Relaxed structures from a DFT study of As on O's site in Al2O3 (R-3c)

They can include metastable forms and reference structures, such as a clean host or a free molecule. Learned potentials proposed many of the starting structures, and made any amorphous part.

A periodic cell (Al32AsO47, charge +4, net moment 1 μB), relaxed in DD-RSH-CAM:
80
Lattice="-4.7595 -8.2436 0 -9.5189 0 0 -4.7595 -2.7479 -8.6638" pbc="T T T"
Al -9.582 -8.236 -8.442
Al -11.931 -4.166 -8.418
Al -7.226 -4.16 -8.446
O -13.511 -9.545 -7.558
O -11.229 -8.398 -7.569
O -15.789 -8.254 -7.65
O -8.844 -6.789 -7.596
O -11.002 -5.525 -7.591
O -6.226 -5.505 -7.571
O -8.836 -4.284 -7.586
O -11.176 -2.688 -7.643
O -6.554 -2.644 -7.603
O -8.656 -9.68 -7.53
O -13.597 -6.905 -7.535
O -13.59 -4.257 -7.536
Al -11.869 -6.871 -6.76
Al -7.216 -6.855 -6.811
Al -9.576 -2.839 -6.765
Al -4.981 -2.827 -6.819
Al -14.354 -8.292 -6.494
Al -9.554 -5.531 -6.28
Al -11.917 -9.665 -6.238
Al -14.289 -5.463 -6.233
As -17.063 -9.852 -6.036
O -10.27 -9.796 -5.417
O -14.83 -9.613 -5.351
O -12.765 -8.173 -5.438
O -7.98 -8.161 -5.448
O -15.146 -6.994 -5.445
O -10.518 -6.902 -5.42
O -7.868 -5.685 -5.439
O -12.658 -5.624 -5.413
O -10.304 -4.002 -5.436
O -5.473 -3.99 -5.406
O -8.084 -2.795 -5.441
Al -9.624 -8.267 -4.555
Al -7.191 -4.172 -4.589
Al -11.845 -4.25 -4.479
Al -14.305 -8.282 -4.187
Al -11.946 -6.901 -4.077
Al -7.202 -6.896 -4.065
Al -9.51 -2.75 -4.091
Al -4.914 -2.778 -3.976
O -11.044 -8.289 -3.278
O -8.848 -7.037 -3.299
O -11.213 -5.425 -3.259
O -6.423 -5.418 -3.295
O -8.624 -4.162 -3.311
O -3.853 -4.123 -3.293
O -11.219 -2.858 -3.331
O -4.073 -1.307 -3.293
O -6.287 -8.24 -3.188
O -13.56 -6.998 -3.176
O -6.51 -2.893 -3.223
O -8.838 -1.304 -3.12
Al -9.542 -5.532 -2.586
Al -4.799 -5.509 -2.401
Al -7.181 -1.394 -2.358
Al -2.437 -1.405 -2.409
Al -9.566 -8.283 -1.931
Al -11.952 -4.14 -1.894
Al -7.18 -4.13 -1.936
Al -14.309 -8.269 -1.732
O -10.301 -6.773 -1.173
O -8.082 -5.543 -1.17
O -10.259 -4.199 -1.186
O -7.94 -8.371 -1.078
O -5.521 -4.268 -1.107
O -3.149 -2.657 -1.097
O -5.728 -1.412 -1.113
O -12.66 -8.389 -1.022
O -5.513 -6.771 -1.032
O -12.838 -5.523 -1.04
O -7.92 -2.681 -1.031
O -10.516 -1.383 -1.041
Al -7.174 -6.888 -0.277
Al -4.813 -2.769 -0.267
Al -9.588 -2.74 -0.264
Al -11.885 -6.921 -0.234
Al -9.557 -5.486 -0.141

A periodic cell (Al32AsO47, charge +2, net moment 1 μB), relaxed in DD-RSH-CAM:
80
Lattice="-4.7595 -8.2436 0 -9.5189 0 0 -4.7595 -2.7479 -8.6638" pbc="T T T"
Al -9.596 -8.242 -8.458
Al -11.948 -4.221 -8.469
Al -7.203 -4.129 -8.493
Al -14.296 -8.24 -8.425
O -8.761 -9.685 -7.771
O -13.395 -9.621 -7.58
O -11.213 -8.374 -7.583
O -15.963 -8.28 -7.563
O -13.574 -6.77 -7.558
O -8.863 -6.737 -7.616
O -11.011 -5.517 -7.57
O -6.242 -5.461 -7.6
O -13.607 -4.275 -7.623
O -8.82 -4.249 -7.602
O -6.529 -2.645 -7.643
O -11.233 -2.799 -7.486
Al -4.946 -2.771 -6.915
Al -7.273 -6.676 -6.824
Al -11.907 -6.891 -6.725
Al -9.426 -2.783 -6.708
Al -11.915 -9.607 -6.261
Al -14.258 -5.528 -6.265
Al -9.563 -5.496 -6.261
As -12.281 -2.527 -5.996
Al -16.048 -8.761 -5.861
O -10.218 -9.79 -5.451
O -7.866 -5.544 -5.451
O -12.548 -8.137 -5.367
O -7.943 -7.896 -5.389
O -15.204 -7.018 -5.437
O -10.434 -6.87 -5.393
O -12.622 -5.659 -5.385
O -10.19 -4.017 -5.373
O -5.458 -4.021 -5.425
O -8.001 -2.773 -5.416
O -14.684 -9.67 -5.348
Al -9.524 -8.278 -4.578
Al -7.144 -4.133 -4.585
Al -14.086 -8.221 -4.411
Al -11.808 -4.298 -4.443
Al -11.835 -6.92 -4.07
Al -7.195 -6.828 -4.039
Al -9.462 -2.752 -4.038
Al -4.883 -2.802 -4.033
O -3.99 -1.346 -3.39
O -6.226 -8.277 -3.32
O -6.408 -5.382 -3.282
O -3.83 -4.13 -3.282
O -11.147 -2.896 -3.251
O -10.941 -8.287 -3.232
O -13.504 -6.992 -3.208
O -8.82 -6.991 -3.192
O -11.166 -5.435 -3.2
O -8.594 -4.147 -3.231
O -6.455 -2.88 -3.23
O -8.761 -1.265 -3.17
Al -2.394 -1.394 -2.453
Al -9.525 -5.5 -2.371
Al -4.771 -5.51 -2.408
Al -7.132 -1.384 -2.373
Al -14.281 -8.261 -1.852
Al -9.569 -8.211 -1.884
Al -11.922 -4.124 -1.87
Al -7.17 -4.14 -1.924
O -12.618 -8.39 -1.056
O -7.912 -8.383 -1.131
O -5.562 -6.764 -1.149
O -12.862 -5.481 -1.083
O -8.102 -5.507 -1.081
O -10.269 -4.247 -1.071
O -5.522 -4.246 -1.104
O -7.892 -2.668 -1.077
O -3.141 -2.641 -1.1
O -10.481 -1.381 -1.097
O -5.697 -1.395 -1.091
O -10.309 -6.774 -0.999
Al -7.193 -6.885 -0.272
Al -9.556 -2.763 -0.255
Al -4.797 -2.762 -0.254
Al -11.999 -6.858 -0.184

A periodic cell (Al32AsO47, charge +1), relaxed in DD-RSH-CAM:
80
Lattice="-4.7595 -8.2436 0 -9.5189 0 0 -4.7595 -2.7479 -8.6638" pbc="T T T"
Al -9.609 -8.197 -8.485
Al -11.951 -4.209 -8.454
Al -7.183 -4.122 -8.481
Al -14.3 -8.249 -8.412
O -8.79 -9.6 -7.855
O -13.395 -9.636 -7.577
O -11.226 -8.357 -7.601
O -13.577 -6.776 -7.557
O -8.841 -6.725 -7.611
O -11 -5.515 -7.567
O -6.247 -5.471 -7.604
O -13.617 -4.288 -7.645
O -8.809 -4.242 -7.605
O -6.502 -2.632 -7.645
O -15.965 -8.306 -7.548
O -11.249 -2.81 -7.459
Al -4.874 -2.668 -6.934
Al -7.233 -6.708 -6.797
Al -11.914 -6.887 -6.725
Al -9.452 -2.8 -6.693
Al -11.919 -9.614 -6.263
Al -14.264 -5.501 -6.262
Al -9.537 -5.513 -6.255
Al -16.149 -8.907 -5.884
As -12.367 -2.646 -5.884
O -10.264 -9.754 -5.443
O -14.7 -9.675 -5.355
O -12.56 -8.141 -5.376
O -7.944 -7.913 -5.383
O -15.212 -6.982 -5.43
O -10.43 -6.882 -5.4
O -12.618 -5.679 -5.388
O -7.853 -5.561 -5.445
O -5.482 -4.036 -5.399
O -8 -2.769 -5.411
O -10.109 -4.057 -5.347
Al -9.534 -8.286 -4.576
Al -7.144 -4.137 -4.587
Al -14.123 -8.211 -4.451
Al -11.757 -4.296 -4.457
Al -11.845 -6.918 -4.082
Al -4.886 -2.817 -4.062
Al -7.178 -6.834 -4.048
Al -9.452 -2.755 -4.035
O -3.988 -1.355 -3.4
O -6.229 -8.282 -3.315
O -6.41 -5.379 -3.273
O -3.826 -4.126 -3.276
O -10.946 -8.278 -3.224
O -13.513 -6.995 -3.226
O -8.813 -6.994 -3.188
O -11.149 -5.447 -3.205
O -8.579 -4.146 -3.217
O -11.105 -2.904 -3.195
O -6.451 -2.872 -3.224
O -8.762 -1.258 -3.182
Al -9.519 -5.499 -2.365
Al -4.757 -5.502 -2.428
Al -7.136 -1.38 -2.372
Al -2.392 -1.401 -2.448
Al -14.288 -8.252 -1.871
Al -9.571 -8.203 -1.878
Al -11.913 -4.11 -1.89
Al -7.164 -4.138 -1.925
O -5.58 -6.747 -1.19
O -12.624 -8.384 -1.063
O -7.911 -8.377 -1.127
O -12.854 -5.457 -1.118
O -8.103 -5.505 -1.076
O -10.268 -4.254 -1.056
O -5.517 -4.225 -1.101
O -7.885 -2.667 -1.078
O -3.138 -2.632 -1.102
O -10.477 -1.372 -1.094
O -5.694 -1.383 -1.086
O -10.316 -6.776 -0.992
Al -7.183 -6.88 -0.275
Al -12.029 -6.844 -0.187
Al -9.553 -2.761 -0.248
Al -4.784 -2.74 -0.246

A periodic cell (Al32AsO47, net moment 1 μB), relaxed in DD-RSH-CAM:
80
Lattice="-4.7595 -8.2436 0 -9.5189 0 0 -4.7595 -2.7479 -8.6638" pbc="T T T"
Al -7.165 -4.109 -8.454
Al -14.258 -8.209 -8.442
Al -9.539 -8.2 -8.442
Al -11.908 -4.096 -8.407
O -8.618 -9.545 -7.695
O -11.103 -2.574 -7.673
O -13.361 -9.594 -7.597
O -11.191 -8.337 -7.601
O -15.906 -8.226 -7.636
O -13.551 -6.728 -7.572
O -8.799 -6.716 -7.594
O -10.988 -5.467 -7.554
O -6.218 -5.448 -7.594
O -13.579 -4.202 -7.579
O -8.795 -4.223 -7.595
O -6.475 -2.61 -7.624
Al -4.886 -2.626 -6.842
Al -11.903 -6.868 -6.732
Al -7.145 -6.748 -6.745
Al -9.5 -2.751 -6.747
Al -16.44 -9.315 -6.382
Al -11.962 -9.594 -6.26
Al -9.509 -5.518 -6.27
Al -14.269 -5.452 -6.224
O -14.879 -9.666 -5.463
O -10.352 -9.691 -5.45
O -7.853 -8.032 -5.457
O -12.635 -8.14 -5.404
O -15.196 -6.85 -5.414
O -10.437 -6.889 -5.414
O -12.611 -5.708 -5.371
O -7.875 -5.602 -5.424
O -10.12 -4.076 -5.364
O -5.593 -4.052 -5.377
As -12.624 -2.751 -5.412
O -8.063 -2.748 -5.414
Al -9.509 -8.288 -4.605
Al -14.268 -8.222 -4.558
Al -7.203 -4.147 -4.569
Al -11.681 -4.423 -4.446
Al -11.906 -6.99 -4.083
Al -7.144 -6.871 -4.097
Al -9.501 -2.743 -4.081
Al -4.885 -2.869 -3.99
O -6.228 -8.271 -3.274
O -8.791 -7.008 -3.257
O -4.06 -1.291 -3.251
O -10.977 -8.291 -3.236
O -13.558 -7.021 -3.233
O -11.147 -5.511 -3.19
O -6.433 -5.399 -3.228
O -8.601 -4.144 -3.233
O -11.101 -2.92 -3.153
O -6.473 -2.882 -3.205
O -8.796 -1.269 -3.233
O -3.857 -4.193 -3.136
Al -9.498 -5.529 -2.386
Al -4.78 -5.537 -2.387
Al -7.164 -1.386 -2.374
Al -2.388 -1.399 -2.422
Al -14.3 -8.262 -1.929
Al -9.532 -8.254 -1.934
Al -11.924 -4.116 -1.866
Al -7.157 -4.125 -1.91
O -12.642 -8.371 -1.092
O -7.882 -8.36 -1.104
O -10.243 -6.755 -1.093
O -5.516 -6.763 -1.11
O -12.829 -5.496 -1.083
O -8.074 -5.496 -1.082
O -10.242 -4.239 -1.073
O -5.515 -4.229 -1.057
O -7.882 -2.634 -1.061
O -3.124 -2.622 -1.073
O -10.46 -1.363 -1.077
O -5.7 -1.384 -1.087
Al -11.924 -6.876 -0.299
Al -7.157 -6.866 -0.256
Al -9.532 -2.737 -0.231
Al -4.781 -2.73 -0.235

A periodic cell (Al32AsO47, charge -1), relaxed in DD-RSH-CAM:
80
Lattice="-4.7595 -8.2436 0 -9.5189 0 0 -4.7595 -2.7479 -8.6638" pbc="T T T"
Al -7.159 -4.109 -8.465
Al -14.26 -8.22 -8.439
Al -9.535 -8.195 -8.446
Al -11.915 -4.093 -8.389
O -8.626 -9.538 -7.724
O -13.613 -4.269 -7.669
O -11.077 -2.575 -7.701
O -13.346 -9.599 -7.594
O -11.187 -8.335 -7.609
O -15.903 -8.246 -7.611
O -13.549 -6.754 -7.576
O -8.8 -6.712 -7.594
O -6.236 -5.468 -7.61
O -8.791 -4.224 -7.598
O -6.453 -2.617 -7.624
O -10.989 -5.469 -7.548
Al -4.829 -2.662 -6.876
Al -9.501 -2.749 -6.751
Al -11.905 -6.88 -6.732
Al -7.143 -6.758 -6.741
Al -11.936 -9.606 -6.255
Al -16.452 -9.329 -6.326
Al -9.502 -5.517 -6.264
Al -14.264 -5.444 -6.237
O -14.865 -9.672 -5.458
O -7.856 -8.002 -5.451
O -10.353 -9.665 -5.441
O -12.628 -8.151 -5.405
O -15.19 -6.851 -5.415
O -10.43 -6.889 -5.415
O -12.615 -5.738 -5.381
O -7.868 -5.589 -5.425
O -10.108 -4.069 -5.371
O -5.594 -4.078 -5.386
As -12.679 -2.755 -5.415
O -8.053 -2.748 -5.416
Al -9.504 -8.294 -4.594
Al -14.26 -8.221 -4.566
Al -7.178 -4.134 -4.575
Al -11.7 -4.405 -4.502
Al -11.901 -6.98 -4.09
Al -7.146 -6.858 -4.099
Al -9.502 -2.747 -4.081
Al -4.834 -2.83 -3.964
O -6.23 -8.269 -3.283
O -8.789 -6.981 -3.254
O -10.995 -8.269 -3.22
O -13.558 -7.023 -3.238
O -11.145 -5.489 -3.22
O -6.429 -5.401 -3.222
O -8.587 -4.138 -3.237
O -6.453 -2.875 -3.207
O -8.792 -1.269 -3.234
O -4.095 -1.224 -3.163
O -3.863 -4.2 -3.112
O -11.078 -2.918 -3.131
Al -9.501 -5.518 -2.392
Al -4.774 -5.541 -2.387
Al -7.159 -1.385 -2.366
Al -2.397 -1.401 -2.443
Al -14.301 -8.266 -1.934
Al -9.532 -8.245 -1.917
Al -11.925 -4.114 -1.892
Al -7.149 -4.128 -1.918
O -12.648 -8.37 -1.09
O -7.878 -8.343 -1.082
O -5.515 -6.762 -1.122
O -10.246 -6.743 -1.096
O -12.816 -5.495 -1.084
O -8.07 -5.495 -1.084
O -10.245 -4.248 -1.071
O -7.878 -2.65 -1.086
O -3.13 -2.623 -1.078
O -10.469 -1.363 -1.095
O -5.71 -1.383 -1.072
O -5.513 -4.23 -1.048
Al -11.925 -6.876 -0.274
Al -7.149 -6.863 -0.25
Al -9.531 -2.745 -0.25
Al -4.782 -2.724 -0.233

A periodic cell (Al32AsO47, charge +3), relaxed in HSE06:
80
Lattice="-4.7595 -8.2436 0 -9.5189 0 0 -4.7595 -2.7479 -8.6638" pbc="T T T"
Al -14.247 -8.244 -8.425
Al -9.518 -8.138 -8.417
Al -11.841 -4.178 -8.421
Al -7.193 -4.133 -8.4
Al -4.696 -2.719 -8.141
O -8.539 -9.49 -7.698
O -13.524 -4.314 -7.697
O -13.357 -9.623 -7.574
O -15.898 -8.296 -7.619
O -11.167 -8.349 -7.616
O -13.535 -6.77 -7.592
O -8.783 -6.718 -7.567
O -10.962 -5.513 -7.566
O -6.223 -5.505 -7.646
O -8.813 -4.227 -7.562
O -11.218 -2.635 -7.555
O -6.416 -2.637 -7.643
Al -11.892 -6.882 -6.741
Al -7.137 -6.82 -6.75
Al -9.53 -2.746 -6.732
Al -16.585 -9.481 -6.414
Al -11.908 -9.625 -6.293
Al -14.286 -5.539 -6.329
Al -9.529 -5.498 -6.212
O -5.578 -4.141 -5.477
As -4.447 -2.745 -5.546
O -15.05 -9.742 -5.441
O -10.333 -9.6 -5.376
O -7.892 -8.196 -5.423
O -12.627 -8.123 -5.433
O -15.222 -6.879 -5.446
O -10.463 -6.865 -5.394
O -12.652 -5.55 -5.426
O -7.869 -5.628 -5.405
O -10.287 -4.009 -5.398
O -8.067 -2.752 -5.422
Al -14.29 -8.248 -4.667
Al -7.161 -4.127 -4.56
Al -9.518 -8.194 -4.524
Al -11.81 -4.28 -4.432
Al -11.898 -6.931 -4.085
Al -7.131 -6.864 -4.095
Al -9.528 -2.756 -4.107
O -6.209 -8.25 -3.281
O -13.551 -7.008 -3.273
O -8.591 -4.125 -3.266
O -11.215 -2.858 -3.272
O -8.791 -1.275 -3.28
O -10.997 -8.251 -3.181
O -8.779 -6.977 -3.249
O -11.139 -5.45 -3.22
O -6.393 -5.411 -3.207
O -6.424 -2.881 -3.202
Al -4.676 -2.776 -3.215
O -3.762 -4.252 -3.148
O -4.001 -1.173 -3.143
Al -4.744 -5.582 -2.377
Al -9.488 -5.503 -2.418
Al -7.172 -1.399 -2.408
Al -2.339 -1.325 -2.376
Al -14.277 -8.267 -2.105
Al -9.51 -8.208 -1.88
Al -7.15 -4.154 -1.916
Al -11.869 -4.149 -1.856
O -7.856 -8.358 -1.063
O -10.231 -6.756 -1.064
O -12.819 -5.493 -1.091
O -8.059 -5.506 -1.088
O -10.222 -4.242 -1.113
O -5.463 -4.218 -1.105
O -7.848 -2.647 -1.116
O -3.142 -2.631 -1.119
O -5.684 -1.382 -1.078
O -10.389 -1.324 -1.056
O -12.746 -8.339 -0.989
O -5.442 -6.866 -1.016
Al -11.868 -6.813 -0.303
Al -9.487 -2.803 -0.285
Al -7.173 -6.863 -0.246
Al -4.76 -2.735 -0.164

A periodic cell (Al32AsO47, charge +3), relaxed in DD-RSH-CAM:
80
Lattice="-4.7595 -8.2436 0 -9.5189 0 0 -4.7595 -2.7479 -8.6638" pbc="T T T"
Al -14.246 -8.243 -8.429
Al -9.514 -8.141 -8.417
Al -11.843 -4.174 -8.421
Al -7.19 -4.13 -8.401
Al -4.69 -2.712 -8.133
O -8.528 -9.49 -7.716
O -6.223 -5.505 -7.651
O -13.533 -4.313 -7.719
O -6.406 -2.629 -7.657
O -13.351 -9.624 -7.58
O -15.898 -8.296 -7.625
O -11.171 -8.345 -7.624
O -13.539 -6.765 -7.595
O -8.787 -6.719 -7.567
O -10.961 -5.51 -7.566
O -8.809 -4.226 -7.56
O -11.215 -2.627 -7.558
Al -7.138 -6.814 -6.752
Al -11.895 -6.876 -6.74
Al -9.528 -2.747 -6.731
Al -16.578 -9.469 -6.43
Al -11.917 -9.615 -6.301
Al -14.291 -5.533 -6.338
Al -9.529 -5.501 -6.214
O -15.043 -9.738 -5.45
O -15.225 -6.88 -5.451
O -5.605 -4.144 -5.492
As -4.504 -2.745 -5.528
O -10.353 -9.589 -5.386
O -7.892 -8.199 -5.428
O -12.636 -8.116 -5.437
O -10.468 -6.863 -5.391
O -7.874 -5.634 -5.402
O -12.656 -5.547 -5.425
O -10.28 -4.013 -5.39
O -8.072 -2.749 -5.422
Al -14.294 -8.245 -4.665
Al -7.17 -4.129 -4.557
Al -9.519 -8.197 -4.527
Al -11.796 -4.301 -4.417
Al -11.897 -6.944 -4.083
Al -7.128 -6.859 -4.094
Al -9.528 -2.755 -4.108
O -6.205 -8.249 -3.28
O -13.548 -7.013 -3.267
O -8.779 -6.982 -3.252
O -8.586 -4.127 -3.265
O -11.211 -2.869 -3.268
O -8.79 -1.275 -3.277
O -10.994 -8.259 -3.183
O -11.139 -5.459 -3.216
O -6.388 -5.409 -3.204
O -6.414 -2.889 -3.19
Al -4.668 -2.778 -3.195
O -3.75 -4.248 -3.129
O -4.005 -1.174 -3.122
Al -4.736 -5.584 -2.37
Al -9.486 -5.506 -2.419
Al -7.17 -1.408 -2.407
Al -2.335 -1.323 -2.366
Al -14.274 -8.27 -2.107
Al -9.511 -8.212 -1.878
Al -7.144 -4.158 -1.914
Al -11.867 -4.146 -1.848
O -7.855 -8.358 -1.059
O -10.229 -6.756 -1.064
O -12.814 -5.489 -1.091
O -8.062 -5.507 -1.091
O -10.216 -4.245 -1.113
O -5.456 -4.223 -1.098
O -7.846 -2.65 -1.119
O -3.142 -2.628 -1.111
O -5.689 -1.385 -1.073
O -10.391 -1.323 -1.064
O -12.747 -8.341 -0.986
O -5.435 -6.866 -1.017
Al -7.168 -6.861 -0.25
Al -11.868 -6.808 -0.314
Al -9.486 -2.801 -0.29
Al -4.76 -2.733 -0.156

A periodic cell (Al32AsO47, charge +3), relaxed in r2SCAN:
80
Lattice="-4.7595 -8.2436 0 -9.5189 0 0 -4.7595 -2.7479 -8.6638" pbc="T T T"
Al -14.247 -8.245 -8.425
Al -9.518 -8.138 -8.417
Al -11.842 -4.179 -8.421
Al -7.194 -4.134 -8.4
Al -4.697 -2.719 -8.133
O -8.538 -9.488 -7.698
O -13.524 -4.318 -7.696
O -13.358 -9.623 -7.573
O -15.897 -8.296 -7.62
O -11.166 -8.35 -7.616
O -13.534 -6.773 -7.593
O -8.781 -6.719 -7.567
O -10.963 -5.514 -7.566
O -6.223 -5.506 -7.647
O -8.814 -4.227 -7.563
O -11.218 -2.638 -7.557
O -6.419 -2.638 -7.641
Al -7.136 -6.821 -6.75
Al -11.892 -6.883 -6.741
Al -9.53 -2.746 -6.732
Al -16.587 -9.482 -6.413
Al -11.906 -9.628 -6.292
Al -14.284 -5.542 -6.331
Al -9.528 -5.498 -6.214
As -4.431 -2.745 -5.557
O -5.577 -4.149 -5.475
O -15.05 -9.742 -5.44
O -10.33 -9.594 -5.376
O -7.892 -8.193 -5.421
O -12.625 -8.125 -5.432
O -15.22 -6.879 -5.445
O -10.462 -6.864 -5.394
O -12.652 -5.553 -5.427
O -7.868 -5.626 -5.406
O -10.287 -4.008 -5.399
O -8.067 -2.752 -5.422
Al -14.289 -8.248 -4.664
Al -7.16 -4.125 -4.56
Al -9.517 -8.191 -4.522
Al -11.812 -4.278 -4.433
Al -11.897 -6.929 -4.084
Al -7.131 -6.863 -4.094
Al -9.528 -2.756 -4.106
O -6.209 -8.249 -3.279
O -13.55 -7.008 -3.271
O -8.593 -4.125 -3.266
O -11.214 -2.855 -3.27
O -8.791 -1.275 -3.278
O -10.998 -8.249 -3.18
O -8.778 -6.975 -3.248
O -11.139 -5.45 -3.219
O -6.393 -5.411 -3.208
O -6.427 -2.881 -3.204
Al -4.681 -2.775 -3.23
O -3.764 -4.25 -3.15
O -4.002 -1.173 -3.145
Al -4.745 -5.581 -2.377
Al -9.489 -5.502 -2.418
Al -7.173 -1.398 -2.408
Al -2.34 -1.324 -2.375
Al -14.278 -8.267 -2.101
Al -9.511 -8.208 -1.88
Al -7.151 -4.154 -1.916
Al -11.87 -4.149 -1.858
O -7.858 -8.357 -1.063
O -10.231 -6.755 -1.064
O -12.819 -5.492 -1.091
O -8.059 -5.506 -1.088
O -10.223 -4.242 -1.113
O -5.465 -4.218 -1.104
O -7.85 -2.648 -1.116
O -3.141 -2.632 -1.118
O -5.684 -1.381 -1.078
O -10.39 -1.325 -1.056
O -12.746 -8.338 -0.987
O -5.444 -6.865 -1.015
Al -11.866 -6.812 -0.301
Al -9.488 -2.805 -0.285
Al -7.175 -6.862 -0.245
Al -4.76 -2.736 -0.166

A periodic cell (Al32AsO47, charge +4, atomic moments summing to 0.7 μB), relaxed in r2SCAN:
80
Lattice="-4.7595 -8.2436 0 -9.5189 0 0 -4.7595 -2.7479 -8.6638" pbc="T T T"
Al -9.543 -8.135 -8.494
Al -14.233 -8.203 -8.406
Al -11.817 -4.101 -8.435
O -13.328 -9.587 -7.554
O -15.941 -8.378 -7.588
O -11.113 -8.364 -7.564
O -13.543 -6.7 -7.56
O -8.751 -6.734 -7.575
O -10.901 -5.463 -7.579
O -6.278 -5.374 -7.562
O -13.462 -4.241 -7.563
O -8.638 -4.177 -7.564
O -6.541 -2.741 -7.632
O -11.179 -2.574 -7.571
As -4.445 -2.465 -6.973
Al -7.112 -6.906 -6.762
Al -9.522 -2.703 -6.761
Al -11.861 -6.836 -6.727
Al -7.06 -4.079 -6.491
Al -16.464 -9.552 -6.164
Al -11.869 -9.518 -6.231
Al -14.185 -5.493 -6.2
Al -9.544 -5.504 -6.235
O -7.836 -8.106 -5.455
O -14.867 -9.718 -5.397
O -10.24 -9.682 -5.386
O -12.588 -8.078 -5.41
O -15.187 -6.851 -5.435
O -10.412 -6.848 -5.408
O -12.564 -5.573 -5.406
O -7.819 -5.46 -5.442
O -10.182 -3.968 -5.436
O -7.903 -2.814 -5.424
O -12.753 -2.676 -5.431
O -5.613 -4.106 -5.34
Al -14.201 -8.196 -4.556
Al -9.485 -8.196 -4.571
Al -11.833 -4.119 -4.564
Al -7.097 -4.124 -4.183
Al -7.075 -6.865 -4.073
Al -11.848 -6.842 -4.065
Al -9.476 -2.724 -4.057
Al -4.75 -2.714 -4.111
O -6.146 -8.229 -3.294
O -8.739 -6.929 -3.296
O -3.813 -4.103 -3.288
O -11.137 -2.849 -3.297
O -8.713 -1.243 -3.257
O -4.003 -1.227 -3.308
O -10.935 -8.21 -3.228
O -13.508 -6.953 -3.238
O -11.128 -5.354 -3.228
O -8.579 -4.069 -3.157
O -6.341 -2.837 -3.159
O -6.399 -5.419 -3.136
Al -2.346 -1.35 -2.599
Al -9.479 -5.483 -2.392
Al -4.704 -5.476 -2.425
Al -7.088 -1.337 -2.396
Al -9.476 -8.222 -1.971
Al -14.22 -8.215 -1.934
Al -11.858 -4.111 -1.938
Al -7.108 -4.089 -1.745
O -7.815 -8.307 -1.202
O -3.108 -2.623 -1.167
O -10.372 -1.381 -1.154
O -10.151 -6.733 -1.098
O -5.436 -4.204 -1.069
O -12.595 -8.309 -1.036
O -5.434 -6.769 -1.002
O -12.796 -5.496 -1.04
O -8.035 -5.457 -1.024
O -10.239 -4.203 -1.036
O -7.809 -2.584 -1.041
O -5.613 -1.32 -1.048
Al -7.141 -6.855 -0.253
Al -11.755 -6.843 -0.342
Al -9.458 -2.724 -0.265
Al -4.717 -2.721 -0.26
Al -2.353 -1.35 -0.146
